Relaxed structures: SrMoO4

In SrMoO4, one Mo atom in 4 was replaced by Zr, Te or Au. All runs used one cell of 24 atoms, in which the atoms and the lattice relaxed.

SrMoO4 (C2/c), relaxed in HSE06 (VASP):
{"group": "C2/c", "cell": {"a": 7.675, "b": 12.062, "c": 5.427, "beta": 134.99}, "sites": [["Mo", "4e", 0, 0.125, 0.25], ["O", "8f", 0.1341, 0.2054, 0.1483], ["O", "8f", 0.2357, 0.0445, 0.6198], ["Sr", "4e", 0, 0.375, 0.75]]}

SrMoO4 (C2/c), relaxed in PBEsol (VASP) (doubtful: it relaxed to a cell whose proportions differ from the given one's by over 8%):
{"group": "C2/c", "cell": {"a": 7.622, "b": 11.907, "c": 5.389, "beta": 135.0}, "sites": [["Mo", "4e", 0, 0.375, 0.25], ["O", "8f", 0.1399, 0.2927, 0.153], ["O", "8f", 0.2368, 0.4573, 0.6268], ["Sr", "4e", 0, 0.125, 0.75]]}

SrMoO4 (started in C2/c), relaxed in r2SCAN (VASP):
{"group": "I4_1/a", "origin": 2, "cell": {"a": 5.419, "c": 11.987}, "sites": [["Mo", "4a", 0, 0.25, 0.125], ["O", "16f", 0.1385, 0.4861, 0.2067], ["Sr", "4b", 0, 0.25, 0.625]]}

SrMoO4 (C2/c), relaxed in BEEF-vdW (VASP):
{"group": "C2/c", "cell": {"a": 7.769, "b": 12.301, "c": 5.494, "beta": 134.98}, "sites": [["Mo", "4e", 0, 0.1249, 0.25], ["O", "8f", 0.1318, 0.2048, 0.1443], ["O", "8f", 0.2375, 0.0451, 0.6194], ["Sr", "4e", 0, 0.375, 0.75]]}

SrMoO4 (C2/c), relaxed in optB88-vdW (SIESTA):
{"group": "C2/c", "cell": {"a": 7.671, "b": 12.132, "c": 5.424, "beta": 134.99}, "sites": [["Mo", "4e", 0, 0.1249, 0.25], ["O", "8f", 0.1374, 0.2067, 0.6275], ["O", "8f", 0.24, 0.0432, 0.3524], ["Sr", "4e", 0, 0.375, 0.75]]}

Zr substituting for Mo in SrMoO4 (C2/c), 1 in 4, spin-polarized, relaxed in HSE06 (VASP):
24
Lattice="2.6722 2.7428 5.9783 -2.6722 -2.7428 5.9783 5.5365 -5.6763 0" pbc="T T T"
Sr -0.005 -0.035 0.113
O 4.138 -4.771 1.93
O 1.468 -0.793 2.067
Mo 2.72 -0.048 3.058
O 3.7 -7.238 3.998
O 1.933 -4.019 3.998
O 3.46 -1.341 4.009
O 1.98 1.245 4.009
O 4.606 -4.496 4.916
O 0.636 -1.245 4.995
Mo 5.449 -5.654 5.972
Mo 0.183 -5.603 5.972
Sr 2.774 -2.803 6.091
O 4.236 -0.862 6.927
O 1.205 0.767 6.927
O 4.249 -6.469 6.954
O 1.384 -4.788 6.954
O 4.167 -3.744 7.909
O 1.301 -2.045 8.045
Sr 2.816 -5.629 8.919
Sr 2.72 -0.048 8.894
Zr 5.488 -2.886 8.956
O 3.698 -4.018 10.894
O 2.132 -1.593 10.974

Zr substituting for Mo in SrMoO4 (C2/c), 1 in 4, spin-polarized, relaxed in PBEsol (VASP) (doubtful: it relaxed to a cell whose proportions differ from the given one's by over 8%):
24
Lattice="2.7148 2.7284 5.8622 -2.7148 -2.7284 5.8622 5.4399 -5.4671 0" pbc="T T T"
O 4.079 -4.534 1.836
O 1.451 -0.779 1.983
Sr 0.003 -2.731 2.934
Mo 2.717 -0.003 2.961
O 3.495 -1.276 3.931
O 1.94 1.271 3.931
O 3.669 -6.847 3.992
O 1.776 -4.082 3.992
O 4.547 -4.241 4.808
O 0.78 -1.207 4.912
Mo 0.073 -5.494 5.856
Mo 5.372 -5.435 5.856
Sr -2.682 -2.725 5.869
Sr 2.687 -2.737 5.869
O 4.261 -0.854 6.848
O 1.174 0.849 6.848
O 4.176 -6.273 6.855
O 1.269 -4.656 6.855
O 4.081 -3.666 7.699
O 1.269 -1.955 7.845
Sr 2.722 -5.465 8.775
Zr 5.437 -2.736 8.791
O 3.613 -3.959 10.67
O 1.94 -1.526 10.774

Zr substituting for Mo in SrMoO4 (C2/c), 1 in 4, spin-polarized, relaxed in r2SCAN (VASP):
24
Lattice="2.6794 2.7425 5.9381 -2.6794 -2.7425 5.9381 5.4904 -5.6163 0" pbc="T T T"
Sr 0.01 -0.029 0.081
O 4.093 -4.686 1.89
O 1.458 -0.8 2.033
Mo 2.712 -0.033 3.029
O 3.689 -7.126 4
O 1.867 -4.041 4
O 3.475 -1.327 3.99
O 1.95 1.262 3.99
O 4.549 -4.42 4.873
O 0.668 -1.234 4.95
Mo 0.155 -5.584 5.94
Mo 5.401 -5.583 5.94
Sr 2.735 -2.779 6.019
O 4.212 -6.43 6.932
O 1.345 -4.737 6.932
O 4.213 -0.858 6.895
O 1.211 0.792 6.895
O 4.143 -3.738 7.828
O 1.287 -2.008 7.971
Sr 2.712 -0.033 8.845
Sr 2.778 -5.584 8.88
Zr 5.458 -2.841 8.901
O 3.687 -4.004 10.811
O 2.077 -1.574 10.888

Zr substituting for Mo in SrMoO4 (C2/c), 1 in 4, spin-polarized, relaxed in BEEF-vdW (VASP):
24
Lattice="2.8548 2.7817 6.1181 -2.8548 -2.7817 6.1181 5.5667 -5.4175 0" pbc="T T T"
O 4.316 -4.563 1.986
O 1.506 -0.7 2.083
Sr -0.036 -2.745 3.084
Sr 5.602 -2.672 3.103
Mo 2.819 0.036 3.059
O 3.609 -6.817 4.053
O 1.886 -4.091 4.053
O 3.55 -1.246 4.061
O 2.088 1.319 4.061
O 4.783 -4.107 5.111
O 0.754 -1.226 5.191
Mo 5.558 -5.343 6.137
Sr 2.682 -2.775 6.052
Sr -2.754 -2.716 6.052
Mo 5.647 -0.002 6.137
O 4.277 -6.077 7.148
O 1.218 -4.831 7.148
O 4.398 -0.819 7.136
O 1.241 0.892 7.136
O 4.034 -3.563 8.104
O 1.278 -2.009 8.201
Zr 5.602 -2.672 9.082
O 3.567 -4.02 11.23
O 2.029 -1.483 11.31

Te substituting for Mo in SrMoO4 (C2/c), 1 in 4, relaxed in HSE06 (VASP):
24
Lattice="2.72 2.7203 6.016 -2.72 -2.7203 6.016 5.4423 -5.4429 0" pbc="T T T"
O 4.036 -4.671 2.026
O 1.447 -0.741 2.04
Te 2.722 -5.442 3.007
Sr 5.442 -2.722 3.017
Mo 2.721 -0.001 3.01
O 3.495 -6.757 3.985
O 1.948 -4.128 3.985
O 3.459 -1.273 3.982
O 1.982 1.272 3.982
O 4.688 -4.179 5.035
O 0.737 -1.279 5.058
Mo 0.016 -5.436 6.015
Mo 5.427 -5.449 6.015
Sr 2.722 -2.71 6.016
Sr 2.719 2.709 6.016
O 4.154 -6.19 6.981
O 1.29 -4.695 6.981
O 4.187 -0.745 6.989
O 1.254 0.743 6.989
O 4.128 -3.493 8.042
O 1.274 -1.981 8.056
Sr 2.721 -0.001 9.015
O 3.475 -3.985 11.051
O 1.984 -1.442 11.074

Te substituting for Mo in SrMoO4 (C2/c), 1 in 4, relaxed in PBEsol (VASP) (doubtful: it relaxed to a cell whose proportions differ from the given one's by over 8%):
24
Lattice="2.7038 2.7038 5.9366 -2.7038 -2.7038 5.9366 5.409 -5.409 0" pbc="T T T"
O 4.018 -4.599 1.969
O 1.435 -0.77 1.989
Te 2.705 -5.409 2.97
Sr 5.409 -2.705 2.982
Mo 2.704 0 2.967
O 3.519 -6.724 3.965
O 1.891 -4.093 3.965
O 3.471 -1.268 3.95
O 1.937 1.267 3.95
O 4.622 -4.148 4.946
O 0.761 -1.276 4.97
Mo 0.023 -5.401 5.936
Mo 5.387 -5.416 5.936
Sr 2.706 -2.685 5.937
Sr 2.702 2.685 5.937
O 4.121 -6.188 6.914
O 1.289 -4.629 6.914
O 4.16 -0.769 6.916
O 1.249 0.768 6.916
O 4.095 -3.514 7.906
O 1.27 -1.934 7.926
Sr 2.704 0 8.89
O 3.492 -3.966 10.883
O 1.944 -1.429 10.906

Te substituting for Mo in SrMoO4 (C2/c), 1 in 4, relaxed in r2SCAN (VASP):
24
Lattice="2.7167 2.7168 5.9809 -2.7167 -2.7168 5.9809 5.434 -5.4341 0" pbc="T T T"
O 4.027 -4.641 2
O 1.443 -0.763 2.011
Te 2.717 -5.434 2.992
Sr 5.434 -2.717 3.001
Mo 2.717 0 2.99
O 3.513 -6.745 3.979
O 1.921 -4.123 3.979
O 3.478 -1.272 3.971
O 1.956 1.272 3.971
O 4.661 -4.167 4.996
O 0.756 -1.281 5.012
Mo 0.016 -5.426 5.981
Mo 5.419 -5.442 5.981
Sr 2.719 -2.703 5.981
Sr 2.715 2.703 5.981
O 4.145 -6.204 6.957
O 1.289 -4.664 6.957
O 4.174 -0.759 6.959
O 1.26 0.759 6.959
O 4.124 -3.51 7.981
O 1.274 -1.954 7.992
Sr 2.717 0 8.96
O 3.49 -3.984 10.976
O 1.961 -1.436 10.992

Te substituting for Mo in SrMoO4 (C2/c), 1 in 4, relaxed in BEEF-vdW (VASP):
24
Lattice="2.7551 2.7554 6.1427 -2.7551 -2.7554 6.1427 5.5117 -5.5122 0" pbc="T T T"
O 4.105 -4.736 2.076
O 1.458 -0.738 2.09
Te 2.756 -5.512 3.072
Sr 5.511 -2.756 3.085
Mo 2.756 0 3.072
O 3.535 -6.862 4.063
O 1.977 -4.161 4.063
O 3.492 -1.297 4.057
O 2.019 1.297 4.057
O 4.761 -4.221 5.153
O 0.733 -1.306 5.172
Mo 0.016 -5.505 6.142
Mo 5.496 -5.519 6.142
Sr 2.757 -2.74 6.143
Sr 2.754 2.74 6.143
O 4.197 -6.258 7.12
O 1.315 -4.766 7.12
O 4.229 -0.738 7.125
O 1.282 0.738 7.125
O 4.162 -3.532 8.218
O 1.298 -2.018 8.233
Sr 2.756 0 9.199
O 3.507 -4.048 11.296
O 2.023 -1.451 11.314

Au substituting for Mo in SrMoO4 (C2/c), 1 in 4, spin-polarized, relaxed in HSE06 (VASP) (doubtful: two programs disagree under PBEsol):
24
Lattice="2.689 2.7579 6.0759 -2.689 -2.7579 6.0759 5.4115 -5.5503 0" pbc="T T T"
Mo 2.748 -2.821 0.034
O 1.501 -0.817 1.981
O 4.527 -5.099 2.623
Au 2.714 -5.542 3.059
Sr 5.403 -2.784 3.232
O 2.354 -3.699 3.451
O 3.488 -1.189 4.031
O 1.907 1.172 4.031
O 0.454 -1.272 5.03
O 4.57 -4.139 5.338
Sr 2.549 -2.681 5.974
Mo 5.369 -5.505 6.11
O 4.018 -0.735 6.897
O 1.377 0.717 6.897
O 4.133 -6.194 7.156
O 1.296 -4.889 7.156
O 1.205 -1.958 8.057
O 3.59 -3.227 8.699
Sr 2.697 -0.009 8.977
Mo 0.008 -2.767 9.07
O 5.763 -4.627 9.527
O 2.252 -1.503 11.106
O 3.547 -4.186 11.414
Sr 0.157 -0.094 12.05

Au substituting for Mo in SrMoO4 (C2/c), 1 in 4, spin-polarized, relaxed in PBEsol (VASP) (doubtful: two programs disagree under PBEsol):
24
Lattice="2.6818 2.6982 5.9852 -2.6818 -2.6982 5.9852 5.4025 -5.4351 0" pbc="T T T"
O 1.507 -0.841 1.936
O 4.509 -5.04 2.516
Sr 5.393 -2.727 3.123
O 2.329 -3.621 3.454
O 3.507 -1.193 4.006
O 1.876 1.174 4.006
O 0.534 -1.291 4.942
O 4.579 -4.055 5.198
Mo 5.395 -5.402 6.006
Sr -2.571 -2.737 5.955
Sr 2.59 -2.679 5.955
Mo 5.391 -0.052 6.006
O 3.996 -0.761 6.83
O 1.387 0.742 6.83
O 4.124 -6.092 7.045
O 1.298 -4.759 7.045
O 1.194 -1.877 7.921
O 3.595 -3.113 8.502
Sr 2.692 -0.01 8.863
Mo 0.01 -2.708 8.952
Au 5.393 -2.727 8.972
O 5.775 -4.531 9.44
O 2.167 -1.426 10.927
O 3.524 -4.098 11.183

Au substituting for Mo in SrMoO4 (C2/c), 1 in 4, spin-polarized, relaxed in r2SCAN (VASP) (doubtful: two programs disagree under PBEsol):
24
Lattice="2.6845 2.7195 6.0278 -2.6845 -2.7195 6.0278 5.421 -5.4912 0" pbc="T T T"
Mo 2.727 -2.781 0.021
O 1.512 -0.842 1.967
O 4.518 -5.083 2.515
Sr 5.408 -2.759 3.157
O 2.352 -3.666 3.47
O 3.512 -1.199 4.036
O 1.883 1.173 4.036
O 0.516 -1.294 4.983
O 4.59 -4.104 5.245
Mo 5.404 -5.456 6.049
Sr -2.563 -2.763 5.995
Sr 2.589 -2.702 5.995
O 4.013 -0.761 6.873
O 1.382 0.735 6.873
O 4.14 -6.147 7.094
O 1.307 -4.809 7.094
O 1.198 -1.904 7.995
O 3.613 -3.154 8.542
Sr 2.697 -0.013 8.925
Au 5.408 -2.759 9.023
Mo 0.013 -2.733 9.026
O 5.78 -4.571 9.497
O 2.195 -1.452 11.011
O 3.541 -4.133 11.272

Au substituting for Mo in SrMoO4 (C2/c), 1 in 4, spin-polarized, relaxed in BEEF-vdW (VASP):
24
Lattice="2.7525 2.7658 6.1721 -2.7525 -2.7658 6.1721 5.5322 -5.5593 0" pbc="T T T"
Mo 2.795 -2.822 0.015
O 1.527 -0.798 2.038
O 4.569 -5.084 2.549
Sr 5.525 -2.787 3.223
O 2.306 -3.749 3.619
O 3.537 -1.237 4.095
O 1.982 1.223 4.095
O 0.516 -1.289 5.12
O 4.706 -4.15 5.364
Sr -2.647 -2.82 6.148
Sr 2.661 -2.726 6.148
Mo 5.503 -5.516 6.187
O 4.131 -0.74 7.025
O 1.387 0.726 7.025
O 4.233 -6.205 7.239
O 1.313 -4.9 7.239
O 1.239 -1.981 8.21
O 3.729 -3.255 8.721
Sr 2.759 -0.007 9.133
Mo 0.007 -2.773 9.234
Au 5.525 -2.787 9.256
O 5.992 -4.59 9.792
O 2.25 -1.49 11.292
O 3.592 -4.189 11.537

Au substituting for Mo in SrMoO4 (C2/c), 1 in 4, spin-polarized, relaxed in optB88-vdW (SIESTA):
24
Lattice="2.6872 2.7222 6.0694 -2.6872 -2.7222 6.0694 5.4341 -5.504 0" pbc="T T T"
O 1.508 -0.851 1.984
O 4.577 -5.107 2.49
Mo 2.702 -0.015 3.034
Sr 5.419 -2.767 3.171
O 2.368 -3.631 3.514
O 3.524 -1.215 4.086
O 1.88 1.185 4.086
O 0.513 -1.317 5.018
O 4.597 -4.101 5.262
Sr -2.556 -2.75 6.044
Sr 2.586 -2.724 6.044
Mo 5.416 -5.465 6.086
Mo 5.423 -0.069 6.086
O 4.006 -0.769 6.925
O 1.398 0.739 6.925
O 4.136 -6.154 7.148
O 1.328 -4.824 7.148
O 1.209 -1.901 8.054
O 3.575 -3.149 8.56
Sr 2.702 -0.015 8.992
Au 5.419 -2.767 9.077
O 5.783 -4.625 9.583
O 2.204 -1.435 11.088
O 3.554 -4.155 11.331
